Relaxed structures: InGa2Al3N6

In InGa2Al3N6, one Ga atom in 6 (site 2 of 2) was replaced by Zn or Ge. All runs used one cell of 36 atoms, in which the atoms and the lattice relaxed.

InGa2Al3N6 (Cm), relaxed in PBE (VASP):
{"group": "Cm", "cell": {"a": 11.863, "b": 3.224, "c": 7.695, "beta": 105.1}, "sites": [["Al", "2a", 0.0574, 0.5, 0.1159], ["Al", "2a", 0.2254, 0, 0.4347], ["Al", "2a", 0.2804, 0, 0.062], ["Ga", "2a", 0.3855, 0.5, 0.7835], ["Ga", "2a", 0.4433, 0.5, 0.3809], ["In", "2a", 0.1106, 0.5, 0.7206], ["N", "2a", 0.099, 0, 0.54], ["N", "2a", 0.1531, 0, 0.1785], ["N", "2a", 0.2704, 0.5, 0.9272], ["N", "2a", 0.3166, 0.5, 0.5123], ["N", "2a", 0.4295, 0, 0.2301], ["N", "2a", 0.4789, 0, 0.8642]]}

Zn substituting for Ga (site 2 of 2) in InGa2Al3N6 (Cm), 1 in 6, spin-polarized, relaxed in PBE (VASP):
36
Lattice="-5.9562 -4.8253 0.0127 5.9562 -4.8253 -0.0127 -2.0318 0 7.438" pbc="T T T"
Al 3.212 -6.43 0.466
Al -2.742 -4.825 0.464
Al 3.212 -3.221 0.466
Al 0.449 -8.041 0.867
Al 0.455 -4.825 0.864
Al 0.449 -1.61 0.867
N 1.469 -6.433 1.329
N -4.481 -4.825 1.33
N 1.469 -3.218 1.329
N -1.289 -7.993 1.677
N -1.302 -4.825 1.713
N -1.289 -1.658 1.677
Ga -1.457 -6.444 2.831
Zn 4.464 -4.825 2.829
Ga -1.457 -3.207 2.831
Al 1.803 -6.424 3.235
Al -4.133 -4.825 3.232
Al 1.803 -3.227 3.235
N -3.216 -6.439 3.814
N -3.216 -3.212 3.814
N 2.658 -4.825 3.851
N 0.073 -6.443 4.013
N -5.824 -4.825 4.029
N 0.073 -3.208 4.013
In -0.162 -8.055 5.357
In -0.142 -4.825 5.364
In -0.162 -1.595 5.357
Ga -2.957 -6.436 5.828
Ga 2.983 -4.825 5.814
Ga -2.957 -3.215 5.828
N -2.001 -8.045 6.427
N -2.001 -4.825 6.428
N -2.001 -1.606 6.427
N -4.617 -6.435 6.893
N 1.335 -4.825 6.898
N -4.617 -3.216 6.893

Ge substituting for Ga (site 2 of 2) in InGa2Al3N6 (Cm), 1 in 6, relaxed in PBE (VASP):
36
Lattice="-5.947 -4.8399 0.0045 5.947 -4.8399 -0.0045 -2.0185 0 7.4678" pbc="T T T"
Al 3.194 -6.449 0.452
Al -2.736 -4.84 0.468
Al 3.194 -3.231 0.452
Al 0.466 -8.07 0.853
Al 0.442 -4.84 0.859
Al 0.466 -1.61 0.853
N 1.457 -6.455 1.331
N -4.485 -4.84 1.336
N 1.457 -3.225 1.331
N -1.307 -8.114 1.741
N -1.301 -4.84 1.718
N -1.307 -1.566 1.741
Ge 4.507 -4.84 2.834
Ga -1.443 -6.439 2.865
Ga -1.443 -3.241 2.865
Al 1.8 -6.47 3.232
Al -4.14 -4.84 3.234
Al 1.8 -3.21 3.232
N -3.221 -6.448 3.823
N 2.79 -4.84 3.772
N -3.221 -3.232 3.823
N 0.102 -6.455 4.026
N -5.901 -4.84 3.984
N 0.102 -3.225 4.026
In -0.14 -8.063 5.392
In -0.145 -4.84 5.383
In -0.14 -1.617 5.392
Ga -2.949 -6.449 5.859
Ga 3.01 -4.84 5.875
Ga -2.949 -3.231 5.859
N -2.003 -8.062 6.463
N -1.998 -4.84 6.457
N -2.003 -1.618 6.463
N -4.597 -6.455 6.946
N 1.345 -4.84 6.927
N -4.597 -3.224 6.946
